Tl2SnGeCl6 (Pm)

Tl2SnGeCl6 was modelled from RbGeCl3 (P21/m) by replacing 50% of the Ge by Sn in an ordered pattern, then replacing Rb by Tl.

Structure relaxed by r2SCAN in the program VASP. Also run on that structure: the hybrid PBE0@PBE (GPAW). Relaxed separately: PBEsol (GPAW) and the machine-learned potential SevenNet-0.

Computing times, on virtual CPUs of a shared Intel Xeon server
Method | k-points | One run
r2SCAN (VASP) | 5×4×3 | not given
PBEsol (GPAW) | 5×4×3 | 4 min on 2 CPUs
MS2 (GPAW) | 5×4×3 | 7.7 min on 6 CPUs
PBE0@PBE (GPAW) | 3×2×2 | 2.4 min on 2 CPUs
SevenNet-0 | n/a | under 1 s on 1 CPU
One run is the wall time to compute the 10-atom cell from scratch, at fixed geometry with those k-points, plus any analysis of its bands, orbitals and charges, which differs between methods.

The PBE0@PBE k-mesh misses a band edge, which was reached by a step of 0.36 eV along the r2SCAN bands. Spin-orbit coupling is left out of the properties listed below, though the crystal holds Tl.

The crystal is monoclinic (Pm). Its primitive cell in POSCAR format:
Tl2SnGeCl6
1.0
5.7693 0 0.093
0 6.9843 0
-2.0236 0 7.4631
Cl Sn Ge Tl
6 1 1 2
Direct
0.6652 0.25 0.1318
0.3114 0.75 0.8733
0.804 0.505 0.672
0.2024 0.9944 0.3386
0.804 0.995 0.672
0.2024 0.5056 0.3386
0.0971 0.25 0.1064
0.9105 0.75 0.8787
0.3268 0.25 0.6976
0.6761 0.75 0.291

At 0 K, SevenNet-0 finds a vibration that is very soft or unstable.

Property | r2SCAN | PBE0@PBE | PBEsol | SevenNet-0
Band gap (eV) | 3.36 | 4.45 | 2.62 | n/a
Formation energy (eV/atom) | −1.104 | n/a | −0.970 | −1.062
Volume per atom (Å³) | 30.20 | n/a | 28.46 | 33.37
Bulk modulus (GPa) | n/a | n/a | n/a | 10

In r2SCAN the gap is indirect; the valence edge is mainly Cl p and Sn s.